Relaxed structures: InF3

In InF3, one In atom in 8 was replaced by Ga or Pb. All runs used one cell of 32 atoms, in which the atoms and the lattice relaxed.

InF3 (R-3c), relaxed in optB88-vdW (SIESTA):
{"group": "R-3c", "cell": {"a": 5.151, "c": 14.932}, "sites": [["F", "18e", 0, 0.3336, 0.75], ["In", "6b", 0, 0, 0]]}

Ga substituting for In in InF3 (R-3c), 1 in 8, relaxed in r2SCAN (VASP):
{"group": "R-3", "cell": {"a": 10.391, "c": 14.528}, "sites": [["F", "18f", 0.0034, 0.8248, 0.7479], ["F", "18f", 0.0063, 0.8411, 0.4154], ["F", "18f", 0.0072, 0.6583, 0.9101], ["F", "18f", 0.0246, 0.1607, 0.9236], ["Ga", "3a", 0, 0, 0], ["In", "3b", 0, 0, 0.5], ["In", "9d", 0, 0.5, 0.5], ["In", "9e", 0, 0.5, 0]]}

Ga substituting for In in InF3 (R-3c), 1 in 8, relaxed in PBEsol (Quantum ESPRESSO):
{"group": "R-3", "cell": {"a": 10.685, "c": 14.29}, "sites": [["F", "18f", 0.0048, 0.8154, 0.7465], ["F", "18f", 0.0084, 0.6922, 0.2427], ["F", "18f", 0.0159, 0.8505, 0.4156], ["F", "18f", 0.034, 0.1605, 0.9227], ["Ga", "3a", 0, 0, 0], ["In", "3b", 0, 0, 0.5], ["In", "9d", 0, 0.5, 0.5], ["In", "9e", 0, 0.5, 0]]}

Ga substituting for In in InF3 (R-3c), 1 in 8, relaxed in optB88-vdW (SIESTA):
{"group": "R-3", "cell": {"a": 10.23, "c": 14.742}, "sites": [["F", "18f", 0.0018, 0.8362, 0.7491], ["F", "18f", 0.0024, 0.3286, 0.422], ["F", "18f", 0.005, 0.1703, 0.5846], ["F", "18f", 0.0092, 0.1603, 0.9236], ["Ga", "3a", 0, 0, 0], ["In", "3b", 0, 0, 0.5], ["In", "9d", 0, 0.5, 0.5], ["In", "9e", 0, 0.5, 0]]}

Pb substituting for In in InF3 (R-3c), 1 in 8, spin-polarized, relaxed in r2SCAN (VASP):
{"group": "R-3", "cell": {"a": 10.51, "c": 14.911}, "sites": [["F", "18f", 0.0007, 0.1695, 0.9096], ["F", "18f", 0.0015, 0.1821, 0.2492], ["F", "18f", 0.0071, 0.3226, 0.7448], ["F", "18f", 0.0182, 0.8502, 0.4177], ["In", "3b", 0, 0, 0.5], ["In", "9d", 0, 0.5, 0.5], ["In", "9e", 0, 0.5, 0], ["Pb", "3a", 0, 0, 0]]}

Pb substituting for In in InF3 (R-3c), 1 in 8, spin-polarized, relaxed in PBEsol (Quantum ESPRESSO):
{"group": "R-3", "cell": {"a": 10.882, "c": 14.601}, "sites": [["F", "18f", 0.0031, 0.1944, 0.2477], ["F", "18f", 0.007, 0.3108, 0.7441], ["F", "18f", 0.0122, 0.1707, 0.9105], ["F", "18f", 0.0306, 0.8628, 0.4175], ["In", "3b", 0, 0, 0.5], ["In", "9d", 0, 0.5, 0.5], ["In", "9e", 0, 0.5, 0], ["Pb", "3a", 0, 0, 0]]}

Pb substituting for In in InF3 (R-3c), 1 in 8, spin-polarized, relaxed in optB88-vdW (SIESTA):
{"group": "R-3", "cell": {"a": 10.342, "c": 15.138}, "sites": [["F", "18f", 0.0004, 0.1686, 0.2503], ["F", "18f", 0.0022, 0.6613, 0.5886], ["F", "18f", 0.0053, 0.837, 0.418], ["F", "18f", 0.0112, 0.8301, 0.0914], ["In", "3b", 0, 0, 0.5], ["In", "9d", 0, 0.5, 0.5], ["In", "9e", 0, 0.5, 0], ["Pb", "3a", 0, 0, 0]]}
